Crystal record: Ga3Al3N3As2P (P31m)

This crystal was derived from GaAlNP (P3m1; itself made from GaN by substitution) by replacing 66.7% of the P by As in an ordered pattern.

We optimised the atoms and lattice with plane-wave PBEsol in Quantum ESPRESSO, keeping the symmetry. For comparison we relaxed it with the machine-learned potential PET-OMat-S and r2SCAN (VASP).

Computing times, on virtual CPUs of a shared Intel Xeon server
Method | k-points | One run
PBEsol (Quantum ESPRESSO) | 6×6×6 | 2.1 min on 8 CPUs
r2SCAN (VASP) | 6×6×6 | not given
PET-OMat-S | n/a | under 1 s on 1 CPU
One run is the wall time to compute the 12-atom cell from scratch, at fixed geometry with those k-points, plus any analysis of its bands, orbitals and charges, which differs between methods.

The formation energy's elemental references include orthorhombic P. The density of states is a broadened average over interpolated bands, and can be 20% or more from the value at the Fermi level itself.

Method | Formation energy (eV/atom) | Volume per atom (Å³) | Bulk modulus (GPa) | Density of states within 0.4 eV of E_F (states/eV per atom)
PBEsol | −0.307 | 16.11 | n/a | 0.12
PET-OMat-S | −0.307 | 16.68 | 89 | n/a
r2SCAN | −0.415 | 16.20 | n/a | 0.09

It has no band gap in PBEsol.

At 0 K, PET-OMat-S finds no imaginary vibration at the zone centre.

data_Ga3Al3N3As2P
_symmetry_space_group_name_H-M 'P31m'
_symmetry_Int_Tables_number 157
_cell_length_a 6.138
_cell_length_b 6.138
_cell_length_c 5.924
_cell_angle_alpha 90
_cell_angle_beta 90
_cell_angle_gamma 120
loop_
_atom_site_label
_atom_site_fract_x
_atom_site_fract_y
_atom_site_fract_z
N1 0 0.6704 0.3698
Al1 0 0.6757 0.0519
As1 0.3333 0.6667 0.8667
P1 0 0 0.8682
Ga1 0.3333 0.6667 0.4569
Ga2 0 0 0.4695